Relaxed structures: LiYS2

Films of LiYS2 were cut with (001), (100), (110) or (101) faces. Each has the bulk's composition, and bare surfaces. Indices refer to the conventional cell of the ordered crystal (I41/amd). On the cubic axes of the simpler crystal in which Li and Y aren't told apart, (001) is of the type {100}, (100) is of the type {100}, (110) is of the type {110} and (101) is of the type {210}. The in-plane lattice was held at the bulk's, and all atoms relaxed.

LiYS2 (I41/amd), relaxed in r2SCAN+rVV10:
{"group": "I4_1/amd", "origin": 2, "cell": {"a": 5.418, "c": 11.078}, "sites": [["Li", "4b", 0, 0.25, 0.375], ["S", "8e", 0, 0.25, 0.1204], ["Y", "4a", 0, 0.25, 0.875]]}

The (001) surface of LiYS2 (I41/amd), 11.0 Å film, relaxed in HSE06:
16
Lattice="5.4128 0 0 0 5.4128 0 0 0 21.3175" pbc="T T F"
S 2.706 0 6.272
S 0 2.706 6.516
Y 2.706 2.706 6.476
Li 0 0 6.675
Li 2.706 0 8.807
S 2.706 2.706 9.082
Y 0 2.706 9.248
S 0 0 9.338
S 0 2.706 11.98
Y 0 0 12.07
S 2.706 0 12.236
Li 2.706 2.706 12.511
Li 0 2.706 14.642
S 0 0 14.801
Y 2.706 0 14.841
S 2.706 2.706 15.045

The (001) surface of LiYS2 (I41/amd), 11.0 Å film, relaxed in PBEsol:
16
Lattice="5.3794 0 0 0 5.3794 0 0 0 21.3175" pbc="T T F"
S 2.69 0 6.351
S 0 2.69 6.566
Y 2.69 2.69 6.551
Li 0 0 6.73
Li 2.69 0 8.895
S 2.69 2.69 9.147
S 0 0 9.344
Y 0 2.69 9.272
Y 0 0 12.046
S 0 2.69 11.973
S 2.69 0 12.17
Li 2.69 2.69 12.422
Li 0 2.69 14.587
S 0 0 14.751
Y 2.69 0 14.767
S 2.69 2.69 14.967

The (001) surface of LiYS2 (I41/amd), 11.0 Å film, relaxed in r2SCAN:
16
Lattice="5.43 0 0 0 5.43 0 0 0 21.3175" pbc="T T F"
S 2.715 0 6.28
S 0 2.715 6.514
Y 2.715 2.715 6.48
Li 0 0 6.661
Li 2.715 0 8.84
S 2.715 2.715 9.096
Y 0 2.715 9.25
S 0 0 9.334
S 0 2.715 11.983
Y 0 0 12.068
S 2.715 0 12.221
Li 2.715 2.715 12.478
Li 0 2.715 14.656
S 0 0 14.804
Y 2.715 0 14.838
S 2.715 2.715 15.037

The (001) surface of LiYS2 (I41/amd), 11.0 Å film, relaxed in r2SCAN+rVV10:
16
Lattice="5.4187 0 0 0 5.4187 0 0 0 21.3175" pbc="T T F"
S 2.709 0 6.319
S 0 2.709 6.532
Y 2.709 2.709 6.51
Li 0 0 6.683
Li 2.709 0 8.885
S 2.709 2.709 9.129
S 0 0 9.334
Y 0 2.709 9.261
S 0 2.709 11.984
Y 0 0 12.057
S 2.709 0 12.188
Li 2.709 2.709 12.433
Li 0 2.709 14.635
S 0 0 14.785
Y 2.709 0 14.807
S 2.709 2.709 14.998

The (100) surface of LiYS2 (I41/amd), 10.8 Å film, relaxed in HSE06:
32
Lattice="5.4128 0 0 0 11.1711 0 0 0 21.0693" pbc="T T F"
S 2.706 2.937 6.325
S 0 5.441 6.325
S 0 0.073 6.476
S 2.706 8.306 6.476
Y 0 2.73 6.563
Y 2.706 5.648 6.563
Li 0 8.641 6.673
Li 2.706 10.908 6.673
Li 2.706 2.827 9.142
Li 0 5.551 9.142
Y 2.706 8.383 9.132
Y 0 11.167 9.132
S 0 2.733 9.17
S 2.706 5.645 9.17
S 0 8.452 9.233
S 2.706 11.097 9.233
S 2.706 2.867 11.836
S 0 5.512 11.836
S 0 0.06 11.899
Y 0 2.797 11.937
Y 2.706 5.581 11.937
S 2.706 8.319 11.899
Li 0 8.413 11.927
Li 2.706 11.137 11.927
Li 2.706 3.056 14.397
Li 0 5.322 14.397
Y 0 0.062 14.507
Y 2.706 8.316 14.507
S 0 2.72 14.593
S 2.706 5.658 14.593
S 0 8.523 14.745
S 2.706 11.026 14.745

The (100) surface of LiYS2 (I41/amd), 10.8 Å film, relaxed in PBEsol:
32
Lattice="5.3794 0 0 0 10.9707 0 0 0 21.0693" pbc="T T F"
S 2.69 2.843 6.352
S 0 5.385 6.352
S 0 0.054 6.504
S 2.69 8.174 6.504
Y 0 2.685 6.591
Y 2.69 5.543 6.591
Li 0 8.393 6.699
Li 2.69 10.806 6.699
Li 2.69 2.749 9.142
Li 0 5.479 9.142
Y 2.69 8.238 9.141
Y 0 10.961 9.141
S 0 2.708 9.179
S 2.69 5.52 9.179
S 0 8.268 9.252
S 2.69 10.931 9.252
S 2.69 2.782 11.817
S 0 5.446 11.817
S 0 0.035 11.89
Y 0 2.753 11.928
Y 2.69 5.475 11.928
Li 0 8.234 11.928
S 2.69 8.193 11.89
Li 2.69 10.965 11.928
Li 2.69 2.908 14.371
Li 0 5.32 14.371
Y 0 0.057 14.478
Y 2.69 8.171 14.478
S 0 2.688 14.565
S 2.69 5.54 14.565
S 0 8.328 14.718
S 2.69 10.871 14.718

The (100) surface of LiYS2 (I41/amd), 10.8 Å film, relaxed in r2SCAN:
32
Lattice="5.43 0 0 0 11.1789 0 0 0 21.0693" pbc="T T F"
S 2.715 2.928 6.315
S 0 5.456 6.315
S 0 0.073 6.466
S 2.715 8.311 6.466
Y 0 2.735 6.552
Y 2.715 5.649 6.552
Li 0 8.616 6.646
Li 2.715 10.947 6.646
Li 2.715 2.814 9.148
Li 0 5.571 9.148
Y 2.715 8.39 9.127
Y 0 11.173 9.127
S 0 2.738 9.167
S 2.715 5.646 9.167
S 0 8.452 9.226
S 2.715 11.112 9.226
S 2.715 2.862 11.843
S 0 5.522 11.843
S 0 0.057 11.902
Y 0 2.801 11.942
Y 2.715 5.583 11.942
S 2.715 8.327 11.902
Li 0 8.403 11.921
Li 2.715 11.16 11.921
Li 2.715 3.026 14.423
Li 0 5.358 14.423
Y 0 0.06 14.517
Y 2.715 8.324 14.517
S 0 2.721 14.604
S 2.715 5.663 14.604
S 0 8.518 14.754
S 2.715 11.045 14.754

The (100) surface of LiYS2 (I41/amd), 10.8 Å film, relaxed in r2SCAN+rVV10:
32
Lattice="5.4187 0 0 0 11.0775 0 0 0 21.0693" pbc="T T F"
S 2.709 2.881 6.318
S 0 5.427 6.318
S 0 0.057 6.474
S 2.709 8.251 6.474
Y 0 2.709 6.556
Y 2.709 5.599 6.556
Li 0 8.505 6.648
Li 2.709 10.88 6.648
Y 2.709 8.315 9.132
Y 0 11.07 9.132
S 0 2.73 9.168
Li 2.709 2.779 9.154
Li 0 5.529 9.154
S 2.709 5.578 9.168
S 0 8.355 9.233
S 2.709 11.031 9.233
S 2.709 2.816 11.836
S 0 5.492 11.836
S 0 0.039 11.901
Y 0 2.776 11.937
Y 2.709 5.532 11.937
Li 0 8.318 11.916
S 2.709 8.269 11.901
Li 2.709 11.067 11.916
Li 2.709 2.966 14.421
Li 0 5.342 14.421
Y 0 0.061 14.514
Y 2.709 8.248 14.514
S 0 2.712 14.595
S 2.709 5.596 14.595
S 0 8.42 14.751
S 2.709 10.966 14.751

The (110) surface of LiYS2 (I41/amd), 9.5 Å film, relaxed in HSE06:
20
Lattice="6.771 -0.038 0 -2.4086 6.3282 0 0 0 20.6078" pbc="T T F"
S 0.926 1.689 6.441
S 3.436 4.601 6.441
Y -1.204 3.164 6.668
Li 3.385 -0.019 6.855
Li 0 0 8.136
Y 2.181 3.145 8.295
S 4.428 1.55 8.37
S -0.065 4.74 8.37
Y 3.385 -0.019 10.304
S 1.173 1.515 10.304
Li -1.204 3.164 10.304
S 3.189 4.775 10.304
S 4.49 1.507 12.238
S -0.127 4.783 12.238
Y 0 0 12.313
Li 2.181 3.145 12.472
Li 3.385 -0.019 13.753
Y -1.204 3.164 13.939
S 0.924 1.686 14.167
S 3.439 4.604 14.167

The (110) surface of LiYS2 (I41/amd), 9.5 Å film, relaxed in PBEsol:
20
Lattice="6.6752 -0.0003 0 -2.3397 6.2517 0 0 0 20.6078" pbc="T T F"
S 0.952 1.653 6.467
S 3.383 4.598 6.467
Y -1.17 3.126 6.686
Li 3.338 0 6.851
Li 0 0 8.208
Y 2.168 3.126 8.311
S 4.401 1.552 8.391
S -0.066 4.699 8.391
Y 3.338 0 10.304
S 1.142 1.522 10.304
Li -1.17 3.126 10.304
S 3.193 4.729 10.304
S 4.419 1.54 12.216
S -0.083 4.711 12.216
Y 0 0 12.297
Li 2.168 3.126 12.4
Li 3.338 0 13.757
Y -1.17 3.126 13.922
S 0.953 1.654 14.141
S 3.382 4.597 14.141

The (110) surface of LiYS2 (I41/amd), 9.5 Å film, relaxed in r2SCAN:
20
Lattice="6.7811 -0.0303 0 -2.4049 6.3404 0 0 0 20.6078" pbc="T T F"
S 0.937 1.69 6.433
S 3.44 4.621 6.433
Y -1.202 3.17 6.658
Li 3.391 -0.015 6.827
Li 0 0 8.146
Y 2.188 3.155 8.29
S 4.44 1.558 8.365
S -0.064 4.752 8.365
Y 3.391 -0.015 10.304
S 1.172 1.523 10.304
Li -1.202 3.17 10.304
S 3.204 4.787 10.304
S 4.496 1.519 12.243
S -0.12 4.791 12.243
Y 0 0 12.318
Li 2.188 3.155 12.462
Li 3.391 -0.015 13.78
Y -1.202 3.17 13.95
S 0.934 1.686 14.175
S 3.442 4.624 14.175

The (110) surface of LiYS2 (I41/amd), 9.5 Å film, relaxed in r2SCAN+rVV10:
20
Lattice="6.7349 -0.0079 0 -2.3678 6.305 0 0 0 20.6078" pbc="T T F"
S 0.955 1.67 6.438
S 3.412 4.627 6.438
Y -1.184 3.152 6.655
Li 3.367 -0.004 6.82
Li 0 0 8.165
Y 2.184 3.149 8.296
S 4.43 1.56 8.371
S -0.063 4.737 8.371
Y 3.367 -0.004 10.304
S 1.154 1.531 10.304
Li -1.184 3.152 10.304
S 3.214 4.766 10.304
S 4.46 1.54 12.237
S -0.093 4.757 12.237
Y 0 0 12.312
Li 2.184 3.149 12.443
Li 3.367 -0.004 13.788
Y -1.184 3.152 13.952
S 0.954 1.669 14.17
S 3.413 4.628 14.17

The (101) surface of LiYS2 (I41/amd), 9.7 Å film, relaxed in HSE06:
16
Lattice="6.7709 0.0241 0 -2.1812 4.9538 0 0 0 21.4526" pbc="T T F"
S 0.246 3.065 6.511
Li 1.435 0.632 6.862
S 3.519 1.55 7.727
Y 2.274 3.958 7.82
S 0.006 0.003 8.822
Y -0.984 2.524 8.779
S 1.214 3.492 10.144
Li 2.447 1.078 10.154
S 4.739 2.086 11.308
Li 3.505 4.5 11.298
S 1.356 0.597 12.631
Y 0.166 3.03 12.673
Y 3.678 1.62 13.632
S 2.433 4.028 13.726
Li 4.518 4.946 14.591
S -1.064 2.489 14.942

The (101) surface of LiYS2 (I41/amd), 9.7 Å film, relaxed in PBEsol:
16
Lattice="6.6752 0.0002 0 -2.1677 4.9233 0 0 0 21.4526" pbc="T T F"
S 0.234 3.042 6.536
Li 1.411 0.621 6.875
S 3.479 1.532 7.725
Y 2.255 3.932 7.843
Y -0.968 2.512 8.806
S 0.045 0.02 8.873
Li 2.373 1.045 10.134
S 1.21 3.471 10.154
S 4.639 2.043 11.298
Li 3.476 4.469 11.319
S 1.297 0.571 12.58
Y 0.142 3.001 12.647
Y 3.594 1.582 13.609
S 2.37 3.982 13.727
Li 4.438 4.893 14.578
S -1.06 2.472 14.916

The (101) surface of LiYS2 (I41/amd), 9.7 Å film, relaxed in r2SCAN:
16
Lattice="6.7811 0.0192 0 -2.1881 4.9696 0 0 0 21.4526" pbc="T T F"
S 0.245 3.074 6.5
Li 1.437 0.633 6.833
S 3.528 1.553 7.712
Y 2.281 3.971 7.813
S 0.017 0.008 8.822
Y -0.986 2.532 8.776
Li 2.43 1.07 10.15
S 1.218 3.503 10.142
S 4.74 2.087 11.311
Li 3.527 4.519 11.303
S 1.347 0.593 12.63
Y 0.162 3.038 12.677
Y 3.676 1.619 13.639
S 2.43 4.036 13.74
Li 4.521 4.957 14.619
S -1.069 2.496 14.952

The (101) surface of LiYS2 (I41/amd), 9.7 Å film, relaxed in r2SCAN+rVV10:
16
Lattice="6.735 0.0051 0 -2.1836 4.9592 0 0 0 21.4526" pbc="T T F"
S 0.233 3.063 6.505
Li 1.423 0.626 6.831
S 3.504 1.543 7.712
Y 2.271 3.96 7.812
S 0.036 0.016 8.845
Y -0.979 2.529 8.791
Li 2.402 1.058 10.144
S 1.219 3.497 10.146
S 4.686 2.063 11.307
Li 3.503 4.503 11.309
S 1.317 0.58 12.607
Y 0.149 3.026 12.662
Y 3.634 1.6 13.64
S 2.401 4.018 13.741
Li 4.482 4.934 14.622
S -1.063 2.492 14.948
